Computed properties of CuBTe2 (I-42d)

CuBTe2 was derived from CuBS2 (I-42d) by replacing S by Te.

PBEsol: plane-wave DFT (VASP), gave the structure
HSE06: hybrid DFT (VASP), at the PBEsol geometry
PET-OMAD-S: machine-learned potential, relaxed for itself

Computing times, on virtual CPUs of a shared Intel Xeon server
Method | k-points | One run
PBEsol (VASP) | 7×7×7 | 2.7 min on 1 CPU
r2SCAN (VASP) | 7×7×7 | 11 min on 2 CPUs
HSE06 (VASP) | 4×4×4 | 6.4 min on 12 CPUs
PET-OMAD-S | n/a | under 1 s on 1 CPU
One run is the wall time to compute the 8-atom cell from scratch, at fixed geometry with those k-points, plus any analysis of its bands, orbitals and charges, which differs between methods.

Spin-orbit coupling is left out of the properties listed below, though the crystal holds Te. The thermal expansion is from quasi-harmonic theory to first order, for the perfect crystal. Against 85 measured crystals, PBEsol's mean coefficient was typically 8% off in insulators and 12% in metals, mostly too low, and one time in ten a quarter off or more. The phonons were computed in supercells, with k-meshes of their own. The learned potential's expansion is only a rough guide: typically 10% off PBEsol's, and at times a third or more.

The crystal is tetragonal (I-42d). Its primitive cell in fractional coordinates:
a, b, c = 6.661, 6.661, 6.661 Å; α, β, γ = 129.99°, 129.99°, 73.42°
B 0.5 0.5 0
B 0.25 0.75 0.5
Te 0.875 0.8412 0.4662
Te 0.1588 0.625 0.0338
Te 0.375 0.4088 0.5338
Te 0.5912 0.125 0.9662
Cu 0.75 0.25 0.5
Cu 0 0 0

At 0 K, PBEsol finds no imaginary vibration at the zone centre. In PBEsol it is unstable against its elements.

Property | Method and value
Band gap (eV) | PBEsol gives 1.05, HSE06 gives 1.78
Formation energy (eV/atom) | PBEsol gives 0.151, PET-OMAD-S gives 0.163
Volume per atom (Å³) | PBEsol gives 21.17, PET-OMAD-S gives 21.30
Mean linear thermal expansion coefficient at 300 K (10⁻⁶/K) | PBEsol gives 7.84, PET-OMAD-S gives 7.30

In PBEsol the gap is nearly direct; the valence edge is mainly Te p and Cu d.